TiTaAl2 (P4/mmm)

This crystal was built from TiTaSi2 (Pmm2; itself made from TiSi by substitution) by replacing Si by Al.

How was it computed?
PBEsol: plane-wave DFT (GPAW), gave the structure
r2SCAN: meta-GGA DFT (VASP), at the PBEsol geometry

Computing times, on virtual CPUs of a shared server
Method | k-points | One run
PBEsol (GPAW) | 11×11×9 | 2.1 min on 2 CPUs
r2SCAN (VASP) | 11×11×9 | not given
One run is the wall time to compute the 4-atom cell from scratch, at fixed geometry with those k-points, plus any analysis of its bands, orbitals and charges, which differs between methods.

The cell's proportions changed by 27% as it relaxed. The density of states is a broadened average over interpolated bands, and can be 20% or more from the value at the Fermi level itself. The Fermi velocity is from interpolated bands, which at times puts it 10 to 20% too low.

What does the calculation predict?
Method | Formation energy (eV/atom) | Volume per atom (Å³) | Density of states at E_F (states/eV per atom) | Mean Fermi velocity (10⁵ m/s)
PBEsol | −0.320 | 16.01 | 0.63 | 4.7
r2SCAN | n/a | n/a | 0.55 | 5.3

It has no band gap in PBEsol, and the states at the Fermi level are mainly Ti d and Ta d. The machine-learned potential SevenNet-l3i5 has no result, as it relaxes the parent to another structure.

Where are the atoms?
{"space_group": "P4/mmm (No. 123)", "abc_angstrom": [3.964, 3.964, 4.073], "angles": [90, 90, 90], "sites": [["Al", "2e", 0, 0.5, 0.5], ["Ti", "1c", 0.5, 0.5, 0], ["Ta", "1a", 0, 0, 0]]}